Relaxed structures: MgZn5O6

One point defect at a time was put into MgZn5O6: O vacancy (site 1 of 6); Zn vacancy (site 3 of 5); Li interstitial. The perfect cell has 36 atoms. Its lattice was held, and the atoms relaxed.

A neutral O vacancy (site 1 of 6) in MgZn5O6 (P3m1), 36-atom cell, relaxed in PBE:
{"group": "P31m", "cell": {"a": 5.69, "c": 15.798}, "sites": [["Mg", "1a", 0, 0, 0.5015], ["Mg", "2b", "1/3", "2/3", 0.5079], ["O", "1a", 0, 0, 0.0401], ["O", "1a", 0, 0, 0.3752], ["O", "2b", "1/3", "2/3", 0.0369], ["O", "2b", "1/3", "2/3", 0.3796], ["O", "2b", "1/3", "2/3", 0.7031], ["O", "3c", 0, 0.6649, 0.2076], ["O", "3c", 0, 0.6718, 0.5435], ["O", "3c", 0, 0.6743, 0.8683], ["Zn", "1a", 0, 0, 0.1679], ["Zn", "1a", 0, 0, 0.815], ["Zn", "2b", "1/3", "2/3", 0.1652], ["Zn", "2b", "1/3", "2/3", 0.831], ["Zn", "3c", 0, 0.6639, 0.3354], ["Zn", "3c", 0, 0.6704, 0.9965], ["Zn", "3c", 0, 0.6955, 0.6704]]}

A neutral Li interstitial in MgZn5O6 (P3m1), 36-atom cell, relaxed in PBE:
{"group": "P31m", "cell": {"a": 5.69, "c": 15.798}, "sites": [["Li", "1a", 0, 0, 0.7534], ["Mg", "3c", 0, 0.6687, 0.4989], ["O", "3c", 0, 0.3149, 0.8736], ["O", "3c", 0, 0.3329, 0.2067], ["O", "3c", 0, 0.3361, 0.5371], ["O", "3c", 0, 0.6639, 0.0404], ["O", "3c", 0, 0.6673, 0.3741], ["O", "3c", 0, 0.686, 0.7083], ["Zn", "3c", 0, 0.3298, 0.0035], ["Zn", "3c", 0, 0.3337, 0.3327], ["Zn", "3c", 0, 0.3593, 0.6614], ["Zn", "3c", 0, 0.641, 0.8401], ["Zn", "3c", 0, 0.6661, 0.1679]]}
